Crystal record: Rh4Sb4SeS3 (R3)

Rh4Sb4SeS3 was modelled from IrSbSe (P213) by replacing 75% of the Se by S in an ordered pattern, then replacing Ir by Rh.

HSE06: hybrid DFT (VASP), gave the structure
r2SCAN: meta-GGA DFT (VASP), relaxed for itself
SevenNet-0: machine-learned potential, relaxed for itself
rSCAN: meta-GGA DFT (GPAW), at the HSE06 geometry

Computing times, on virtual CPUs of a shared Intel Xeon server
Method | k-points | One run
HSE06 (VASP) | 3×3×3 | not given
r2SCAN (VASP) | 4×4×4 | not given
rSCAN (GPAW) | 4×4×4 | 15 min on 6 CPUs
rMGGAC (VASP) | 4×4×4 | not given
HSE03 (VASP) | 2×2×2 | not given
SevenNet-0 | n/a | under 1 s on 1 CPU
One run is the wall time to compute the 12-atom cell from scratch, at fixed geometry with those k-points, plus any analysis of its bands, orbitals and charges, which differs between methods. Semilocal runs correct the energies, forces and stresses of HSE06 (VASP) for a coarse k-mesh, and a single run's time leaves them out.

Spin-orbit coupling is left out of the properties listed below, though the crystal holds Sb. The formation energy's elemental references include the S8 molecule. The HSE06 k-mesh is coarse, which can put its gap about 0.05 eV off.

data_Rh4Sb4SeS3
_symmetry_space_group_name_H-M 'R3'
_symmetry_Int_Tables_number 146
_cell_length_a 8.597
_cell_length_b 8.597
_cell_length_c 10.437
_cell_angle_alpha 90
_cell_angle_beta 90
_cell_angle_gamma 120
loop_
_atom_site_label
_atom_site_fract_x
_atom_site_fract_y
_atom_site_fract_z
S1 0.0883 0.4114 0.044
Se1 0 0 0.8707
Sb1 0.2471 0.2544 0.1239
Sb2 0 0 0.6243
Rh1 0.4901 0.0034 0.2467
Rh2 0 0 0.2613

At 0 K, SevenNet-0 finds no imaginary vibration at the zone centre.

Property | HSE06 | r2SCAN | SevenNet-0 | rSCAN
Band gap (eV) | 1.44 | 1.03 | n/a | 1.04
Formation energy (eV/atom) | −0.786 | −0.667 | −0.552 | n/a
Volume per atom (Å³) | 18.55 | 18.99 | 19.31 | n/a
Bulk modulus (GPa) | n/a | n/a | 113 | n/a
Harmonic-mean electron mass (m_e) | 1.610 | 2.129 | n/a | n/a
Harmonic-mean hole mass (m_e) | 0.34 | 0.40 | n/a | n/a

In HSE06 the gap is indirect.